Crystal record: Rh6Al2B (Fm-3m)

The starting structure is a calculated one from the Alexandria database (agm002200204).

Method
Structure relaxed by r2SCAN in our DFT code. Also run on that structure: the hybrid HSE06 (our DFT code). Relaxed separately: PBEsol (our DFT code) and the machine-learned potential MACE-MPA-0.

Computing times, on virtual CPUs of a shared AMD EPYC server
Method | k-points | One run
r2SCAN (our DFT code) | 7×7×7 | 19 s on 1 CPU
r2SCAN (VASP) | 7×7×7 | not given
PBEsol (our DFT code) | 7×7×7 | 12 s on 1 CPU
r2SCAN+SOC (our DFT code) | 7×7×7 | 55 s on 1 CPU
SCAN+rVV10 (VASP) | 7×7×7 | not given
HSE06 (our DFT code) | 7×7×7 | 42 s on 6 CPUs
MACE-MPA-0 | n/a | under 1 s on 1 CPU
PBEsol+DMFT (w2dynamics) | 8×8×8 | not given
One run is the wall time to compute the 9-atom cell from scratch, at fixed geometry with those k-points, plus any analysis of its bands, orbitals and charges, which differs between methods. DMFT's k-points and times are for primitive cells, which can have fewer atoms, and one run covers its bands and all the iterations of its loop.

HSE06 tends to make a metal's bands too wide and its moments too large, so a GGA is often nearer to measurement. The density of states is a broadened average over interpolated bands, and can be 20% or more from the value at the Fermi level itself.

Structure
data_Rh6Al2B
_symmetry_space_group_name_H-M 'Fm-3m'
_symmetry_Int_Tables_number 225
_cell_length_a 7.804
_cell_length_b 7.804
_cell_length_c 7.804
_cell_angle_alpha 90
_cell_angle_beta 90
_cell_angle_gamma 90
loop_
_atom_site_label
_atom_site_fract_x
_atom_site_fract_y
_atom_site_fract_z
B1 0 0 0
Al1 0.25 0.25 0.25
Rh1 0 0 0.258

Properties
Formation energy (eV/atom): r2SCAN gives −0.558, PBEsol gives −0.534, MACE-MPA-0 gives −0.554
Volume per atom (Å³): r2SCAN gives 13.20, PBEsol gives 13.05, MACE-MPA-0 gives 13.59
Bulk modulus (GPa): PBEsol gives 241, MACE-MPA-0 gives 213
Density of states at E_F (states/eV per atom): r2SCAN gives 0.66, HSE06 gives 0.46, PBEsol gives 0.70
Shear modulus (GPa): PBEsol gives 102, MACE-MPA-0 gives 78
Debye temperature from elasticity (K): PBEsol gives 460, MACE-MPA-0 gives 406
Highest phonon at Γ (cm⁻¹): PBEsol gives 697, MACE-MPA-0 gives 639

It has no band gap in r2SCAN, and the states at the Fermi level are mainly Rh d. It has none in HSE06 either. Dynamical mean-field theory (PBEsol+DMFT in w2dynamics; U = 4.5 eV and J = 0.67 eV on Rh d) describes the paramagnet at 600 K. Such results depend on U and J. The paramagnet is a Fermi liquid. It has a mass enhancement of 1.1 and no large unscreened d moment.

Stability
At 0 K, PBEsol finds no imaginary vibration at the zone centre.